Relaxed structures: LuRu

In LuRu, a fraction x of the Lu atoms was replaced by Zr. Every composition used one cell of 4 atoms with 2 of these sites, and the atoms and the lattice relaxed.

LuRu (Pm-3m), relaxed in PBEsol (VASP):
{"group": "Pm-3m", "cell": {"a": 3.289}, "sites": [["Lu", "1a", 0, 0, 0], ["Ru", "1b", 0.5, 0.5, 0.5]]}

LuRu (Pm-3m), relaxed in LDA (GPAW):
{"group": "Pm-3m", "cell": {"a": 3.251}, "sites": [["Lu", "1a", 0, 0, 0], ["Ru", "1b", 0.5, 0.5, 0.5]]}

LuZrRu2 (Fm-3m), relaxed in PBEsol (VASP):
{"group": "Fm-3m", "cell": {"a": 6.511}, "sites": [["Lu", "4b", 0, 0, 0.5], ["Ru", "8c", 0.25, 0.25, 0.25], ["Zr", "4a", 0, 0, 0]]}

LuZrRu2 (Fm-3m), relaxed in LDA (GPAW):
{"group": "Fm-3m", "cell": {"a": 6.446}, "sites": [["Lu", "4b", 0, 0, 0.5], ["Ru", "8c", 0.25, 0.25, 0.25], ["Zr", "4a", 0, 0, 0]]}
